Crystal record: CrFe2As6 (P2/m)

The starting structure is Materials Project mp-1226104.

Method
VASP relaxed the atoms and the lattice in PBE, with PBE PAW potentials (Cr_pv, Fe_pv, As), a 520 eV cutoff, Gaussian smearing of 0.1 eV and 5×9×2 k-points along the computed cell's own vectors. The spins are collinear and spin–orbit coupling is left out, so no moment has an orbital part. An atom's moment is the part within a sphere round it, so the atoms' moments needn't add up to the cell's. In a test, such moments on V to Ni lay typically 0.2 to 0.4 μB from measured ordered moments. In a test, a search of spin orders like the one below ended with antiparallel spins for three in four known antiferromagnets, and with parallel ones for seven in eight ferromagnets.

Computing times, on virtual CPUs of a shared server
Method | k-points | Work | Runs | Total CPU time
PBE (VASP) | 5×9×2 | 1 cell of 18 atoms, relaxed | 5 | 3.8 h
A total includes any relaxation, mostly from another method's geometry, and further runs for band edges, spin states, other properties or references, whose cells and meshes can differ.

The PBE formation energy is against the pure elements, each relaxed by the same method, and has no fitted corrections. In a test on known compounds, such values lay typically 0.05 eV per atom from measured enthalpies, and over 0.18 in one case of ten. It doesn't show whether the crystal is stable against other compounds.

Structure
The crystal is monoclinic (P2/m). Its 18-atom cell in JSON:
{"lattice_angstrom": [[5.3876, 0.0, -0.0042], [0.0, 2.8984, 0.0], [-0.0295, 0.0, 18.346]], "species": ["Cr", "Cr", "Fe", "Fe", "Fe", "Fe", "As", "As", "As", "As", "As", "As", "As", "As", "As", "As", "As", "As"], "fractional": [[0.4993, 0.5, 0.6685], [0.5007, 0.5, 0.3315], [0.5, 0.5, 0.0], [0.9954, 0.0, 0.8376], [0.0, 0.0, 0.5], [0.0046, 0.0, 0.1624], [0.6792, 0.5, 0.7934], [0.6819, 0.5, 0.4566], [0.6823, 0.5, 0.1179], [0.3181, 0.5, 0.5434], [0.3208, 0.5, 0.2066], [0.3177, 0.5, 0.8821], [0.1666, 0.0, 0.7178], [0.1667, 0.0, 0.3802], [0.1807, 0.0, 0.0448], [0.8333, 0.0, 0.6198], [0.8334, 0.0, 0.2822], [0.8193, 0.0, 0.9552]]}

Spin moments in μB, in the same order of atoms:
PBE: 2.03 2.03 0.03 −0.07 −0.13 −0.07 −0.01 −0.01 0.01 −0.01 −0.01 0.01 −0.02 −0.02 0.00 −0.02 −0.02 0.00

Results
Net spin moment of the 18-atom cell: PBE gives 4.00 μB
Formation energy: PBE gives −0.203 eV/atom
Volume: PBE gives 15.92 Å³ per atom

In PBE the state given has parallel spins, and no gap or one of under 0.1 eV. Its spins started with sizes of 3 μB on Cr and 3 μB on Fe. The crystal was first relaxed from a start with parallel spins, and one other pattern of signs was then tried at that geometry. The first state is the one given. The other had antiparallel spins that cancel, and lay 6 meV per atom of Cr above it. So small a difference leaves the true order open. The relaxation kept the symmetry of the atoms and their starting spins. Any distortions of under 0.02 Å were then averaged out.